Crystal record: WRu2In (P4/mmm)

WRu2In was built from WRu2Ga (P4/mmm) by replacing Ga by In.

Structure relaxed by r2SCAN in our DFT code. Relaxed separately: the hybrid HSE06 (our DFT code).

Computing times, on virtual CPUs of a shared AMD EPYC server
Method | k-points | One run
r2SCAN (our DFT code) | 13×13×6 | 34 s on 1 CPU
r2SCAN (VASP) | 13×13×6 | not given
r2SCAN+D3(BJ)-ATM+SOC (our DFT code) | 13×13×6 | 47 s on 1 CPU
HSE06 (our DFT code) | 11×11×5 | 26 s on 4 CPUs
PBEsol+DMFT (w2dynamics) | 20×20×8 | not given
One run is the wall time to compute the 4-atom cell from scratch, at fixed geometry with those k-points, plus any analysis of its bands, orbitals and charges, which differs between methods. DMFT's k-points and times are for primitive cells, which can have fewer atoms, and one run covers its bands and all the iterations of its loop.

The plasma energy is the unscreened one, from the bands' slopes on the Fermi surface, which was sampled on a fine grid of its own, and not on the k-mesh. It is not the plasmon's energy, which is shifted by transitions between bands. Among metals that have been measured, Drude fits to optical data mostly come within 10% of such values for simple and noble metals. They are up to about 40% lower for transition metals and their compounds, and lower still for strongly correlated ones. The mean over directions is a root mean square. Spin-orbit coupling can matter with W: in tests on metals with 5d elements, it lowered the plasma energy by 5% typically and 17% at most. The product ρλ of resistivity and mean free path follows from the Fermi surface alone, which was sampled on a fine grid of its own, and not on the k-mesh. It assumes one mean free path λ for all electrons, and gives neither ρ nor λ by itself. The smaller it is, the less resistivity a thin film's or wire's surfaces add. As a guide to real films it is rough: among metals that have been measured, fits to resistivity against thickness match it for some, and are larger for most, at times tenfold. The mean over directions is a harmonic one. Spin-orbit coupling can matter with W: in tests on W and Pt, it raised ρλ by 10 to 25%. HSE06 tends to make a metal's bands too wide and its moments too large, so a GGA is often nearer to measurement.

The crystal is tetragonal, P4/mmm (No. 123), with a = 2.994 Å, c = 7.026 Å. Its sites are In 1d (1/2, 1/2, 1/2); Ru 2g (0, 0, 0.227); W 1c (1/2, 1/2, 0).

Property | Method and value
Formation energy (eV/atom) | r2SCAN gives −0.008, HSE06 gives −0.050
Volume per atom (Å³) | r2SCAN gives 15.74, HSE06 gives 15.60
Drude plasma energy (mean over directions), in eV | r2SCAN gives 5.70
Resistivity times mean free path, ρλ (mean over directions), in 10⁻¹⁶ Ω m² | r2SCAN gives 7.90

It has no band gap in r2SCAN, and the states at the Fermi level are mainly Ru d and W d. It has none in HSE06 either. Dynamical mean-field theory (PBEsol+DMFT in w2dynamics; U = 4.7 eV and J = 0.62 eV on Ru d) describes the paramagnet at 600 K. Such results depend on U and J. The paramagnet is a Fermi liquid. It has a mass enhancement of 1.1 and no large unscreened d moment.

At 0 K, PBEsol in our DFT code finds an imaginary vibration in a supercell of 128 atoms, which may only come from too few k-points, though HSE06 finds no imaginary vibration at the zone centre.